Relaxed structures: Hf3TiIn

Films of Hf3TiIn were cut with (001), (010) or (110) faces. Each has the bulk's composition, and bare surfaces. Indices refer to the conventional cell of the ordered crystal (Cmcm). On the tetragonal axes of the simpler crystal in which In and Hf aren't told apart, (001) is of the type {110}, (010) is of the type {001} and (110) is of the type {112}. The in-plane lattice was held at the bulk's, and all atoms relaxed.

The (001) surface of Hf3TiIn (Cmcm), 8.7 Å film, relaxed in r2SCAN:
20
Lattice="11.6672 0.0211 0 -0.7464 4.0851 0 0 0 19.5332" pbc="T T F"
In 0.683 2.235 6.373
Hf 3.313 0.605 6.533
Hf 7.811 1.427 6.554
Ti 5.201 3.061 6.644
Hf 9.762 3.894 6.574
Ti 5.631 1.029 8.461
Hf 1.12 0.205 8.611
Hf 3.182 2.692 8.605
In 10.038 1.834 8.713
Hf 7.344 3.453 8.65
In 0.882 2.272 10.82
Hf 3.577 0.654 10.883
Hf 7.739 1.414 10.928
Hf 9.801 3.902 10.922
Ti 5.29 3.077 11.072
Ti 5.72 1.045 12.889
Hf 1.159 0.212 12.96
Hf 3.11 2.679 12.979
Hf 7.608 3.501 13
In 10.238 1.871 13.16

The (001) surface of Hf3TiIn (Cmcm), 8.7 Å film, relaxed in PBEsol:
20
Lattice="11.4949 0 0 -0.7428 4.0651 0 0 0 19.5332" pbc="T T F"
In 0.68 2.225 6.383
Hf 3.295 0.602 6.552
Hf 7.69 1.405 6.606
Hf 9.613 3.857 6.609
Ti 5.144 3.04 6.692
Ti 5.551 1.014 8.51
Hf 1.118 0.204 8.606
Hf 3.142 2.675 8.611
In 9.904 1.81 8.731
Hf 7.244 3.424 8.683
In 0.848 2.255 10.803
Hf 3.509 0.641 10.85
Hf 7.61 1.391 10.922
Hf 9.634 3.861 10.927
Ti 5.201 3.051 11.023
Ti 5.608 1.025 12.841
Hf 1.139 0.208 12.924
Hf 3.062 2.66 12.927
Hf 7.458 3.463 12.982
In 10.072 1.84 13.15

The (010) surface of Hf3TiIn (Cmcm), 11.3 Å film, relaxed in r2SCAN:
10
Lattice="4.4016 0 0 0 4.1527 0 0 0 22.0237" pbc="T T F"
Hf 1.1 0 6.494
In 3.301 2.076 6.469
Hf 3.301 0 8.82
Hf 1.1 2.076 8.881
Ti 3.301 2.076 10.93
Ti 1.1 0 11.094
Hf 3.301 0 13.142
Hf 1.1 2.076 13.204
Hf 3.301 2.076 15.529
In 1.1 0 15.555

The (010) surface of Hf3TiIn (Cmcm), 11.3 Å film, relaxed in PBEsol:
10
Lattice="4.3555 0 0 0 4.1324 0 0 0 22.0237" pbc="T T F"
In 3.267 2.066 6.515
Hf 1.089 0 6.591
Hf 3.267 0 8.846
Hf 1.089 2.066 8.91
Ti 3.267 2.066 10.931
Ti 1.089 0 11.093
Hf 3.267 0 13.113
Hf 1.089 2.066 13.178
Hf 3.267 2.066 15.433
In 1.089 0 15.509

The (110) surface of Hf3TiIn (Cmcm), 8.1 Å film, relaxed in r2SCAN:
20
Lattice="4.4016 0 0 0 11.6672 0 0 0 20.6824" pbc="T T F"
In 3.301 0.81 6.584
Hf 1.1 2.994 6.958
Ti 3.301 5.215 7.438
Hf 1.1 7.413 7.768
Hf 3.301 9.662 8.129
Hf 1.1 0.275 8.417
Hf 3.301 2.828 8.947
Ti 1.1 4.908 9.181
Hf 3.301 6.946 9.706
In 1.1 9.285 10.167
In 3.301 0.12 10.515
Hf 1.1 2.459 10.976
Ti 3.301 4.497 11.502
Hf 1.1 6.577 11.735
Hf 3.301 9.13 12.266
Hf 1.1 11.41 12.553
Hf 3.301 1.992 12.914
Ti 1.1 4.191 13.244
Hf 3.301 6.412 13.725
In 1.1 8.596 14.098

The (110) surface of Hf3TiIn (Cmcm), 8.1 Å film, relaxed in PBEsol:
20
Lattice="4.3555 0 0 0 11.4949 0 0 0 20.6824" pbc="T T F"
In 3.267 0.804 6.561
Hf 1.089 2.984 6.968
Ti 3.267 5.152 7.471
Hf 1.089 7.298 7.776
Hf 3.267 9.532 8.12
Hf 1.089 0.293 8.418
Hf 3.267 2.786 8.953
Ti 1.089 4.832 9.213
Hf 3.267 6.861 9.716
In 1.089 9.162 10.168
In 3.267 0.105 10.514
Hf 1.089 2.406 10.967
Ti 3.267 4.435 11.47
Hf 1.089 6.481 11.729
Hf 3.267 8.973 12.265
Hf 1.089 11.229 12.563
Hf 3.267 1.968 12.907
Ti 1.089 4.115 13.212
Hf 3.267 6.282 13.715
In 1.089 8.462 14.121
